Relaxed structures: V2Se3

Films of V2Se3 with (010) faces were cut to different thicknesses. Each has the bulk's composition, and bare surfaces. The in-plane lattice was held at the bulk's, and all atoms relaxed.

The (010) surface of V2Se3 (Cm), 5.2 Å film, spin-polarized, relaxed in PBEsol:
10
Lattice="6.1518 -0.0001 0 -2.0908 5.6164 0 0 0 16.7864" pbc="T T F"
Se 3.387 3.946 6.467
Se 1.005 1.384 6.621
V -0.907 2.669 7.254
Se 4.054 0.951 8.393
V 2.315 2.754 8.393
Se 0.324 4.359 8.393
V -1.968 5.331 8.393
V -0.907 2.669 9.533
Se 1.005 1.384 10.165
Se 3.387 3.946 10.319

The (010) surface of V2Se3 (Cm), 5.2 Å film, spin-polarized, relaxed in r2SCAN:
10
Lattice="6.3136 -0.027 0 -2.1704 5.722 0 0 0 16.7864" pbc="T T F"
Se 3.538 3.941 6.426
Se 0.967 1.444 6.563
V -0.918 2.704 7.23
Se 4.176 0.994 8.393
V 2.333 2.814 8.393
Se 0.264 4.416 8.393
V 4.242 5.418 8.393
V -0.918 2.704 9.557
Se 0.967 1.444 10.224
Se 3.538 3.941 10.361

The (010) surface of V2Se3 (Cm), 10.3 Å film, spin-polarized, relaxed in PBEsol:
20
Lattice="6.1518 -0.0001 0 -2.0908 5.6164 0 0 0 21.9426" pbc="T T F"
Se 3.373 3.93 6.41
Se 1.047 1.393 6.661
V -0.947 2.641 7.241
V -1.875 5.195 8.303
V 2.448 2.739 8.387
Se 0.351 4.255 8.351
Se 4.135 0.978 8.465
V -1.022 2.814 9.708
Se 1.004 1.288 10.038
Se 3.183 4.159 10.204
Se 4.228 1.35 11.739
Se -0.041 4.096 11.905
V 0.023 0.006 12.235
Se 3.09 3.787 13.478
Se 1.396 1.447 13.592
V -0.83 2.387 13.639
V 1.402 5.547 13.556
V -1.993 5.45 14.701
Se 0.001 4.202 15.282
Se 4.418 1.122 15.532

The (010) surface of V2Se3 (Cm), 10.3 Å film, spin-polarized, relaxed in r2SCAN (doubtful):
20
Lattice="6.3136 -0.027 0 -2.1704 5.722 0 0 0 21.9426" pbc="T T F"
Se 3.526 3.925 6.016
Se 0.983 1.45 6.146
V -0.911 2.702 6.847
V 2.301 2.802 7.935
V -2.075 5.479 7.92
Se 4.327 1.22 8.369
Se 0.132 4.193 8.362
Se 1.127 1.27 9.792
Se 3.347 4.081 9.882
V -0.882 2.726 10.267
V -1.967 5.587 11.676
Se 4.432 1.22 12.061
Se 0.042 4.131 12.151
Se 1.217 1.331 13.58
Se 3.242 4.081 13.574
V -0.99 2.618 14.023
V 1.215 5.663 14.008
V -1.996 5.563 15.096
Se -0.103 4.311 15.796
Se 4.611 1.064 15.926

The (010) surface of V2Se3 (Cm), 15.5 Å film, spin-polarized, relaxed in PBEsol:
30
Lattice="6.1518 -0.0001 0 -2.0908 5.6164 0 0 0 27.0987" pbc="T T F"
Se 3.326 4.021 6.392
Se 1.032 1.428 6.68
V -0.979 2.759 7.258
V 2.542 2.731 8.289
V -1.826 5.181 8.26
Se 4.183 0.968 8.398
Se 0.391 4.237 8.479
V -0.987 2.729 9.735
Se 1.048 1.269 10.032
Se 3.242 4.111 10.176
Se 4.136 1.226 11.661
Se -0.08 4.044 11.954
V 0.03 0.049 12.185
Se 1.405 1.442 13.549
V 5.283 2.183 13.549
Se 3.162 3.913 13.549
V 1.364 5.516 13.549
V 0.03 0.049 14.914
Se -0.08 4.044 15.144
Se 4.136 1.226 15.438
Se 3.242 4.111 16.922
Se 1.048 1.269 17.067
V -0.987 2.729 17.364
Se 0.391 4.237 18.62
Se 4.183 0.968 18.7
V 2.542 2.731 18.81
V -1.826 5.181 18.839
V -0.979 2.759 19.841
Se 1.032 1.428 20.419
Se 3.326 4.021 20.707

The (010) surface of V2Se3 (Cm), 15.5 Å film, spin-polarized, relaxed in r2SCAN (doubtful):
30
Lattice="6.3136 -0.027 0 -2.1704 5.722 0 0 0 27.0987" pbc="T T F"
Se 3.522 3.9 5.98
Se 0.986 1.326 6.109
V -0.933 2.579 6.718
V 2.33 2.733 7.854
Se 0.197 4.241 7.996
V 4.249 5.352 8.001
Se 4.292 1.125 8.218
Se 1.079 1.282 9.74
V -0.893 2.859 9.743
Se 3.258 4.067 9.862
Se 4.401 1.218 11.649
Se -0.013 4.158 11.783
V 0.286 0.087 11.909
Se 1.347 1.542 13.549
V 5.303 2.508 13.549
Se 3.35 4.233 13.549
V 1.209 5.599 13.549
V 0.286 0.087 15.19
Se -0.013 4.158 15.316
Se 4.401 1.218 15.45
Se 3.258 4.067 17.237
Se 1.079 1.282 17.359
V -0.893 2.859 17.356
Se 4.292 1.125 18.881
Se 0.197 4.241 19.103
V 4.249 5.352 19.098
V 2.33 2.733 19.245
V -0.933 2.579 20.381
Se 0.986 1.326 20.99
Se 3.522 3.9 21.119

The (010) surface of V2Se3 (Cm), 20.6 Å film, spin-polarized, relaxed in PBEsol:
40
Lattice="6.1518 -0.0001 0 -2.0908 5.6164 0 0 0 32.2549" pbc="T T F"
Se 3.35 4.035 6.39
Se 1.054 1.438 6.681
V -0.956 2.775 7.262
V 2.568 2.741 8.279
V -1.803 5.193 8.262
Se 4.204 0.977 8.394
Se 0.411 4.245 8.496
V -0.968 2.73 9.742
Se 1.072 1.278 10.039
Se 3.261 4.117 10.171
Se 4.149 1.233 11.666
Se -0.071 4.041 11.968
V 0.049 0.058 12.175
Se 3.166 3.907 13.506
V 1.382 5.524 13.549
Se 1.405 1.427 13.574
V 5.281 2.177 13.573
V 0.015 0.019 14.917
Se -0.077 4.043 15.159
Se 4.135 1.209 15.456
Se 3.09 4.017 16.799
Se 0.969 1.234 17.096
V -1.03 2.828 17.337
Se 4.213 1.1 18.749
V 2.427 2.716 18.705
Se 0.36 4.236 18.681
V 4.236 4.985 18.682
V -0.995 2.867 20.081
Se 0.975 1.232 20.287
Se 3.103 4.041 20.588
Se 4.307 1.309 22.084
Se 0.027 4.086 22.216
V -2.013 5.537 22.513
Se 1.456 1.437 23.758
Se 3.159 3.785 23.862
V -0.758 2.384 23.994
V 1.523 5.55 23.976
V -2.001 5.583 24.993
Se 0.009 4.246 25.574
Se 4.396 1.227 25.866
